Relaxed structures: C7H3F2N

Hydrostatic pressure was applied to C7H3F2N. The atoms and the lattice relaxed at each pressure.

C7H3F2N (P21/m), relaxed in HSE06+D3 (VASP):
{"group": "P2_1/m", "cell": {"a": 3.777, "b": 7.5, "c": 10.774, "beta": 94.65}, "sites": [["C", "2e", 0.1813, 0.75, 0.5346], ["C", "2e", 0.2914, 0.25, 0.1067], ["C", "2e", 0.362, 0.75, 0.6559], ["C", "4f", 0.3804, 0.0931, 0.1686], ["C", "4f", 0.4471, 0.5874, 0.7138], ["F", "4f", 0.2947, 0.5616, 0.1109], ["H", "2e", 0.1581, 0.25, 0.0142], ["H", "4f", 0.3779, 0.0386, 0.6695], ["N", "2e", 0.0337, 0.75, 0.4364]]}

C7H3F2N (P21/m), relaxed in r2SCAN+D3(BJ)-ATM (our DFT code):
{"group": "P2_1/m", "cell": {"a": 3.692, "b": 7.502, "c": 10.711, "beta": 93.14}, "sites": [["C", "2e", 0.1875, 0.75, 0.5354], ["C", "2e", 0.2901, 0.25, 0.1056], ["C", "2e", 0.3651, 0.75, 0.6567], ["C", "4f", 0.3785, 0.0929, 0.1676], ["C", "4f", 0.4502, 0.587, 0.7146], ["F", "4f", 0.2925, 0.5614, 0.1102], ["H", "2e", 0.1576, 0.25, 0.0132], ["H", "4f", 0.3826, 0.0389, 0.6701], ["N", "2e", 0.0428, 0.75, 0.4369]]}

C7H3F2N (P21/m), at 1.5 GPa, relaxed in HSE06+D3 (VASP):
{"group": "P2_1/m", "cell": {"a": 3.606, "b": 7.349, "c": 10.356, "beta": 92.26}, "sites": [["C", "2e", 0.1835, 0.75, 0.5274], ["C", "2e", 0.2836, 0.25, 0.1052], ["C", "2e", 0.365, 0.75, 0.6518], ["C", "4f", 0.3731, 0.0902, 0.1687], ["C", "4f", 0.4515, 0.5843, 0.7109], ["F", "4f", 0.2838, 0.5675, 0.1102], ["H", "2e", 0.149, 0.25, 0.0103], ["H", "4f", 0.38, 0.0443, 0.666], ["N", "2e", 0.0375, 0.75, 0.4262]]}

C7H3F2N (P21/m), at 1.5 GPa, relaxed in rVV10 (our DFT code):
{"group": "P2_1/m", "cell": {"a": 3.528, "b": 7.343, "c": 10.371, "beta": 91.47}, "sites": [["C", "2e", 0.1864, 0.75, 0.5265], ["C", "2e", 0.2834, 0.25, 0.1033], ["C", "2e", 0.3668, 0.75, 0.6511], ["C", "4f", 0.372, 0.0891, 0.1678], ["C", "4f", 0.4538, 0.5827, 0.711], ["F", "4f", 0.2819, 0.5711, 0.1085], ["H", "2e", 0.1511, 0.25, 0.0078], ["H", "4f", 0.383, 0.0469, 0.6659], ["N", "2e", 0.0405, 0.75, 0.4244]]}

C7H3F2N (P21/m), at 1.5 GPa, relaxed in r2SCAN+D3(BJ) (our DFT code):
{"group": "P2_1/m", "cell": {"a": 3.526, "b": 7.332, "c": 10.323, "beta": 91.13}, "sites": [["C", "2e", 0.189, 0.75, 0.528], ["C", "2e", 0.2839, 0.25, 0.1038], ["C", "2e", 0.3673, 0.75, 0.6524], ["C", "4f", 0.3724, 0.0896, 0.1676], ["C", "4f", 0.4537, 0.5834, 0.7117], ["F", "4f", 0.2825, 0.5682, 0.1092], ["H", "2e", 0.1504, 0.25, 0.009], ["H", "4f", 0.3839, 0.0454, 0.6666], ["N", "2e", 0.046, 0.75, 0.4263]]}

C7H3F2N (P21/m), at 1.5 GPa, relaxed in r2SCAN+D3(BJ)-ATM (our DFT code):
{"group": "P2_1/m", "cell": {"a": 3.538, "b": 7.345, "c": 10.326, "beta": 91.16}, "sites": [["C", "2e", 0.1891, 0.75, 0.5281], ["C", "2e", 0.2838, 0.25, 0.104], ["C", "2e", 0.3676, 0.75, 0.6524], ["C", "4f", 0.3723, 0.0899, 0.1677], ["C", "4f", 0.4539, 0.5837, 0.7117], ["F", "4f", 0.2825, 0.5676, 0.1094], ["H", "2e", 0.1503, 0.25, 0.0093], ["H", "4f", 0.384, 0.0449, 0.6666], ["N", "2e", 0.046, 0.75, 0.4265]]}

C7H3F2N (P21/m), at 3 GPa, relaxed in HSE06+D3 (VASP):
{"group": "P2_1/m", "cell": {"a": 3.502, "b": 7.271, "c": 10.119, "beta": 90.91}, "sites": [["C", "2e", 0.1819, 0.75, 0.5231], ["C", "2e", 0.2799, 0.25, 0.1044], ["C", "2e", 0.3644, 0.75, 0.6492], ["C", "4f", 0.3698, 0.0888, 0.1691], ["C", "4f", 0.4521, 0.5827, 0.709], ["F", "4f", 0.2772, 0.5706, 0.1103], ["H", "2e", 0.1439, 0.25, 0.0083], ["H", "4f", 0.3785, 0.0472, 0.6639], ["N", "2e", 0.0374, 0.75, 0.4197]]}

C7H3F2N (P21/m), at 3 GPa, relaxed in r2SCAN+D3(BJ)-ATM (our DFT code):
{"group": "P2_1/m", "cell": {"a": 3.459, "b": 7.283, "c": 10.04, "beta": 90.04}, "sites": [["C", "2e", 0.1864, 0.75, 0.5221], ["C", "2e", 0.2801, 0.25, 0.103], ["C", "2e", 0.3665, 0.75, 0.6487], ["C", "4f", 0.3692, 0.0888, 0.1682], ["C", "4f", 0.4542, 0.5825, 0.709], ["F", "4f", 0.2764, 0.57, 0.1092], ["H", "2e", 0.1457, 0.25, 0.0063], ["H", "4f", 0.3818, 0.0471, 0.6636], ["N", "2e", 0.0446, 0.75, 0.4178]]}

C7H3F2N (P21/m), at 6 GPa, relaxed in HSE06+D3 (VASP):
{"group": "P2_1/m", "cell": {"a": 3.4, "b": 7.245, "c": 9.605, "beta": 90.67}, "sites": [["C", "2e", 0.1771, 0.75, 0.4894], ["C", "2e", 0.274, 0.25, 0.8972], ["C", "2e", 0.3642, 0.75, 0.3589], ["C", "4f", 0.3641, 0.0886, 0.8296], ["C", "4f", 0.4542, 0.5826, 0.2969], ["F", "4f", 0.2686, 0.5714, 0.8899], ["H", "2e", 0.138, 0.25, 0.9976], ["H", "4f", 0.3763, 0.0477, 0.3426], ["N", "2e", 0.0327, 0.75, 0.5975]]}

C7H3F2N (P21/m), at 6 GPa, relaxed in rVV10 (our DFT code):
{"group": "P2_1/m", "cell": {"a": 3.387, "b": 7.3, "c": 9.5, "beta": 91.24}, "sites": [["C", "2e", 0.1768, 0.75, 0.4941], ["C", "2e", 0.2729, 0.25, 0.8989], ["C", "2e", 0.3638, 0.75, 0.3621], ["C", "4f", 0.3626, 0.0888, 0.8297], ["C", "4f", 0.4552, 0.5825, 0.2988], ["F", "4f", 0.2654, 0.5726, 0.891], ["H", "2e", 0.1391, 0.25, 0.0011], ["H", "4f", 0.376, 0.0477, 0.3447], ["N", "2e", 0.0336, 0.75, 0.6044]]}

C7H3F2N (P21/m), at 6 GPa, relaxed in r2SCAN+D3(BJ) (our DFT code):
{"group": "P2_1/m", "cell": {"a": 3.376, "b": 7.315, "c": 9.388, "beta": 91.22}, "sites": [["C", "2e", 0.1769, 0.75, 0.496], ["C", "2e", 0.273, 0.25, 0.8987], ["C", "2e", 0.3638, 0.75, 0.3632], ["C", "4f", 0.3627, 0.0898, 0.8294], ["C", "4f", 0.4553, 0.5838, 0.2999], ["F", "4f", 0.2669, 0.5686, 0.8906], ["H", "2e", 0.1388, 0.25, 0.0013], ["H", "4f", 0.3762, 0.0452, 0.3462], ["N", "2e", 0.0349, 0.75, 0.6068]]}

C7H3F2N (P21/m), at 6 GPa, relaxed in r2SCAN+D3(BJ)-ATM (our DFT code):
{"group": "P2_1/m", "cell": {"a": 3.374, "b": 7.294, "c": 9.467, "beta": 91.23}, "sites": [["C", "2e", 0.1781, 0.75, 0.4934], ["C", "2e", 0.2739, 0.25, 0.8985], ["C", "2e", 0.3638, 0.75, 0.3614], ["C", "4f", 0.3635, 0.0894, 0.8298], ["C", "4f", 0.4548, 0.5833, 0.2986], ["F", "4f", 0.2674, 0.5694, 0.8906], ["H", "2e", 0.1392, 0.25, 0.0001], ["H", "4f", 0.3765, 0.046, 0.3447], ["N", "2e", 0.0369, 0.75, 0.6034]]}
